Relaxed structures: SrHfN2O8

In SrHfN2O8, every Sr atom was replaced by Ca, Ba or Pb. Each began in the structure of SrHfN2O8, and the atoms and the lattice relaxed within its symmetry.

SrHfN2O8 (P-3), relaxed in HSE06 (VASP):
{"group": "P-3", "cell": {"a": 4.634, "c": 7.487}, "sites": [["Hf", "1b", 0, 0, 0.5], ["N", "2d", "1/3", "2/3", 0.2639], ["O", "2d", "1/3", "2/3", 0.0876], ["O", "6g", 0.0725, 0.373, 0.3253], ["Sr", "1a", 0, 0, 0]]}

SrHfN2O8 (P-3), relaxed in r2SCAN (VASP):
{"group": "P-3", "cell": {"a": 4.63, "c": 7.394}, "sites": [["Hf", "1b", 0, 0, 0.5], ["N", "2d", "1/3", "2/3", 0.2588], ["O", "2d", "1/3", "2/3", 0.0807], ["O", "6g", 0.0643, 0.3714, 0.3227], ["Sr", "1a", 0, 0, 0]]}

CaHfN2O8 (P-3), relaxed in PBEsol (VASP):
{"group": "P-3", "cell": {"a": 4.602, "c": 7.039}, "sites": [["Ca", "1a", 0, 0, 0], ["Hf", "1b", 0, 0, 0.5], ["N", "2d", "1/3", "2/3", 0.2424], ["O", "2d", "1/3", "2/3", 0.0574], ["O", "6g", 0.0646, 0.3676, 0.3107]]}

BaHfN2O8 (P-3), relaxed in PBEsol (VASP):
{"group": "P-3", "cell": {"a": 4.705, "c": 7.614}, "sites": [["Ba", "1a", 0, 0, 0], ["Hf", "1b", 0, 0, 0.5], ["N", "2d", "1/3", "2/3", 0.2694], ["O", "2d", "1/3", "2/3", 0.096], ["O", "6g", 0.0744, 0.3722, 0.3309]]}

BaHfN2O8 (P-3), relaxed in r2SCAN (VASP):
{"group": "P-3", "cell": {"a": 4.704, "c": 7.7}, "sites": [["Ba", "1a", 0, 0, 0], ["Hf", "1b", 0, 0, 0.5], ["N", "2d", "1/3", "2/3", 0.2727], ["O", "2d", "1/3", "2/3", 0.1005], ["O", "6g", 0.0723, 0.3734, 0.3331]]}

PbHfN2O8 (P-3), unstable to distortion according to a learned potential, relaxed in PBEsol (VASP):
{"group": "P-3", "cell": {"a": 4.637, "c": 7.408}, "sites": [["Hf", "1b", 0, 0, 0.5], ["N", "2d", "1/3", "2/3", 0.2617], ["O", "2d", "1/3", "2/3", 0.0832], ["O", "6g", 0.0639, 0.3733, 0.3254], ["Pb", "1a", 0, 0, 0]]}

PbHfN2O8 (P-3), unstable to distortion according to a learned potential, relaxed in r2SCAN (VASP):
{"group": "P-3", "cell": {"a": 4.631, "c": 7.486}, "sites": [["Hf", "1b", 0, 0, 0.5], ["N", "2d", "1/3", "2/3", 0.2645], ["O", "2d", "1/3", "2/3", 0.0871], ["O", "6g", 0.0623, 0.3741, 0.3271], ["Pb", "1a", 0, 0, 0]]}

CaHfN2O8 (P-3), held on the lattice of SrHfN2O8, relaxed in HSE06 (VASP):
{"group": "P-3", "cell": {"a": 4.634, "c": 7.486}, "sites": [["Ca", "1a", 0, 0, 0], ["Hf", "1b", 0, 0, 0.5], ["N", "2d", "1/3", "2/3", 0.2605], ["O", "2d", "1/3", "2/3", 0.0836], ["O", "6g", 0.0753, 0.3706, 0.3219]]}

CaHfN2O8 (P-3), held on the lattice of SrHfN2O8, relaxed in PBEsol (VASP):
{"group": "P-3", "cell": {"a": 4.636, "c": 7.334}, "sites": [["Ca", "1a", 0, 0, 0], ["Hf", "1b", 0, 0, 0.5], ["N", "2d", "1/3", "2/3", 0.2522], ["O", "2d", "1/3", "2/3", 0.0729], ["O", "6g", 0.07, 0.3672, 0.3168]]}

CaHfN2O8 (P-3), held on the lattice of SrHfN2O8, relaxed in r2SCAN (VASP):
{"group": "P-3", "cell": {"a": 4.63, "c": 7.395}, "sites": [["Ca", "1a", 0, 0, 0], ["Hf", "1b", 0, 0, 0.5], ["N", "2d", "1/3", "2/3", 0.2548], ["O", "2d", "1/3", "2/3", 0.0762], ["O", "6g", 0.0675, 0.3684, 0.3185]]}
